Crystal record: Ni3Cu3InBi (Pm)

The starting structure is that of Cu3Sn (Pmmn), with half of the Cu replaced by Ni and Sn replaced by equal parts of In and Bi in one ordered arrangement.

Method
We optimised the atoms and lattice with plane-wave PBEsol in VASP, keeping the symmetry. For comparison we relaxed it with the machine-learned potential SevenNet-l3i5.

Computing times, on virtual CPUs of a shared server
Method | k-points | One run
PBEsol (VASP) | 8×9×7 | 1.9 min on 6 CPUs
SevenNet-l3i5 | n/a | under 1 s on 1 CPU
One run is the wall time to compute the 8-atom cell from scratch, at fixed geometry with those k-points, plus any analysis of its bands, orbitals and charges, which differs between methods.

The density of states is a broadened average over interpolated bands, and can be 20% or more from the value at the Fermi level itself. The properties listed below are for a state with no moment on Ni. The k-mesh alone can make changes of about 3% in the density of states, so its trend here is hardly resolved.

Structure
The crystal is monoclinic, Pm (No. 6), with a = 4.897 Å, b = 4.221 Å, c = 5.288 Å, β = 90.1°. Its sites are Ni 1b (0.711, 1/2, 0.997), 1b (0.150, 1/2, 0.747), 1a (0.302, 0, 0.493); Cu 1a (0.861, 0, 0.742), 1a (0.851, 0, 0.253), 1b (0.130, 1/2, 0.271); In 1b (0.635, 1/2, 0.504); Bi 1a (0.361, 0, 0.994).

Properties
Property | Method and value
Formation energy (eV/atom) | PBEsol gives 0.046, SevenNet-l3i5 gives 0.053
Volume per atom (Å³) | PBEsol gives 13.66, SevenNet-l3i5 gives 14.54
Bulk modulus (GPa) | SevenNet-l3i5 gives 110
Density of states at E_F (states/eV per atom) | PBEsol gives 0.53

It has no band gap in PBEsol, and the states at the Fermi level are mainly Ni d.

Stability
At 0 K, SevenNet-l3i5 finds no imaginary vibration in a supercell of 64 atoms. In PBEsol it is unstable against its elements.